Relaxed structures: SnSe2

In SnSe2, every Sn atom was replaced by Ge or Hf. Each began in the structure of SnSe2, and the atoms and the lattice relaxed within its symmetry.

SnSe2 (P63mc), relaxed in r2SCAN+rVV10 (our DFT code):
{"group": "P6_3mc", "cell": {"a": 3.825, "c": 12.455}, "sites": [["Se", "2a", 0, 0, 0.1267], ["Se", "2b", "1/3", "2/3", 0.3735], ["Sn", "2b", "1/3", "2/3", 0]]}

SnSe2 (P63mc), relaxed in rVV10 (our DFT code):
{"group": "P6_3mc", "cell": {"a": 3.931, "c": 12.089}, "sites": [["Se", "2a", 0, 0, 0.1339], ["Se", "2b", "1/3", "2/3", 0.3665], ["Sn", "2b", "1/3", "2/3", 0.9997]]}

SnSe2 (P63mc), relaxed in BEEF-vdW (VASP):
{"group": "P6_3mc", "cell": {"a": 3.903, "c": 13.516}, "sites": [["Se", "2a", 0, 0, 0.1185], ["Se", "2b", "1/3", "2/3", 0.3816], ["Sn", "2b", "1/3", "2/3", 0]]}

SnSe2 (P63mc), relaxed in optB88-vdW (VASP):
{"group": "P6_3mc", "cell": {"a": 3.892, "c": 12.228}, "sites": [["Se", "2a", 0, 0, 0.1315], ["Se", "2b", "1/3", "2/3", 0.3688], ["Sn", "2b", "1/3", "2/3", 0.9998]]}

SnSe2 (P63mc), relaxed in r2SCAN+rVV10+SOC (our DFT code):
{"group": "P6_3mc", "cell": {"a": 3.826, "c": 12.454}, "sites": [["Se", "2a", 0, 0, 0.1267], ["Se", "2b", "1/3", "2/3", 0.3734], ["Sn", "2b", "1/3", "2/3", 0]]}

GeSe2 (P63mc), relaxed in r2SCAN+rVV10 (our DFT code):
{"group": "P6_3mc", "cell": {"a": 3.597, "c": 12.252}, "sites": [["Ge", "2b", "1/3", "2/3", 0], ["Se", "2a", 0, 0, 0.1219], ["Se", "2b", "1/3", "2/3", 0.3783]]}

GeSe2 (P63mc), relaxed in rVV10 (our DFT code) (doubtful: it relaxed to a cell whose proportions differ from the given one's by over 8%):
{"group": "P6_3mc", "cell": {"a": 3.73, "c": 11.573}, "sites": [["Ge", "2b", "1/3", "2/3", 0.9995], ["Se", "2a", 0, 0, 0.1329], ["Se", "2b", "1/3", "2/3", 0.3677]]}

GeSe2 (P63mc), relaxed in optB88-vdW (VASP):
{"group": "P6_3mc", "cell": {"a": 3.665, "c": 11.945}, "sites": [["Ge", "2b", "1/3", "2/3", 0.9998], ["Se", "2a", 0, 0, 0.1281], ["Se", "2b", "1/3", "2/3", 0.3722]]}

HfSe2 (P63mc), relaxed in rVV10 (our DFT code):
{"group": "P6_3mc", "cell": {"a": 3.795, "c": 12.554}, "sites": [["Hf", "2b", "1/3", "2/3", 0.9999], ["Se", "2a", 0, 0, 0.1265], ["Se", "2b", "1/3", "2/3", 0.3737]]}

HfSe2 (P63mc), relaxed in BEEF-vdW (VASP):
{"group": "P6_3mc", "cell": {"a": 3.78, "c": 13.469}, "sites": [["Hf", "2b", "1/3", "2/3", 0], ["Se", "2a", 0, 0, 0.1171], ["Se", "2b", "1/3", "2/3", 0.383]]}

HfSe2 (P63mc), relaxed in optB88-vdW (VASP):
{"group": "P6_3mc", "cell": {"a": 3.763, "c": 12.625}, "sites": [["Hf", "2b", "1/3", "2/3", 0.9999], ["Se", "2a", 0, 0, 0.1251], ["Se", "2b", "1/3", "2/3", 0.3751]]}

HfSe2 (P63mc), relaxed in r2SCAN+rVV10+SOC (our DFT code):
{"group": "P6_3mc", "cell": {"a": 3.75, "c": 12.575}, "sites": [["Hf", "2b", "1/3", "2/3", 0.9999], ["Se", "2a", 0, 0, 0.124], ["Se", "2b", "1/3", "2/3", 0.3761]]}

GeSe2 (P63mc), held on the lattice of SnSe2, relaxed in r2SCAN+rVV10 (our DFT code):
{"group": "P6_3mc", "cell": {"a": 3.825, "c": 12.463}, "sites": [["Ge", "2b", "1/3", "2/3", 0.9999], ["Se", "2a", 0, 0, 0.1159], ["Se", "2b", "1/3", "2/3", 0.3842]]}

GeSe2 (P63mc), held on the lattice of SnSe2, relaxed in rVV10 (our DFT code):
{"group": "P6_3mc", "cell": {"a": 3.934, "c": 12.042}, "sites": [["Ge", "2b", "1/3", "2/3", 0.9996], ["Se", "2a", 0, 0, 0.1254], ["Se", "2b", "1/3", "2/3", 0.3751]]}

GeSe2 (P63mc), held on the lattice of SnSe2, relaxed in optB88-vdW (VASP):
{"group": "P6_3mc", "cell": {"a": 3.893, "c": 12.223}, "sites": [["Ge", "2b", "1/3", "2/3", 0.9998], ["Se", "2a", 0, 0, 0.1216], ["Se", "2b", "1/3", "2/3", 0.3787]]}
